Relaxed structures: GdLaPd4

Biaxial strain was applied to GdLaPd4 in the (001) plane. Positive strain is tensile. The atoms and the rest of the lattice relaxed, so that the only stress is the imposed one.

GdLaPd4 (F-43m), -2% biaxial strain in the (001) plane, spin-polarized, relaxed in PBEsol (VASP):
{"group": "I-4m2", "cell": {"a": 5.318, "c": 7.877}, "sites": [["Gd", "2c", 0, 0.5, 0.25], ["La", "2a", 0, 0, 0], ["Pd", "8i", 0, 0.249, 0.6249]]}

GdLaPd4 (F-43m), -1% biaxial strain in the (001) plane, spin-polarized, relaxed in PBEsol (VASP):
{"group": "I-4m2", "cell": {"a": 5.372, "c": 7.775}, "sites": [["Gd", "2c", 0, 0.5, 0.25], ["La", "2a", 0, 0, 0], ["Pd", "8i", 0, 0.2491, 0.6247]]}

GdLaPd4 (F-43m), +1% biaxial strain in the (001) plane, spin-polarized, relaxed in PBEsol (VASP):
{"group": "I-4m2", "cell": {"a": 5.481, "c": 7.575}, "sites": [["Gd", "2d", 0, 0.5, 0.75], ["La", "2a", 0, 0, 0], ["Pd", "8i", 0, 0.2493, 0.3755]]}

GdLaPd4 (F-43m), +2% biaxial strain in the (001) plane, spin-polarized, relaxed in PBEsol (VASP):
{"group": "I-4m2", "cell": {"a": 5.535, "c": 7.474}, "sites": [["Gd", "2c", 0, 0.5, 0.25], ["La", "2a", 0, 0, 0], ["Pd", "8i", 0, 0.2495, 0.6243]]}

GdLaPd4 (F-43m), +2% biaxial strain in the (001) plane, other dimensions held, spin-polarized, relaxed in PBEsol (VASP):
{"group": "I-4m2", "cell": {"a": 5.535, "c": 7.675}, "sites": [["Gd", "2c", 0, 0.5, 0.25], ["La", "2a", 0, 0, 0], ["Pd", "8i", 0, 0.2492, 0.6245]]}
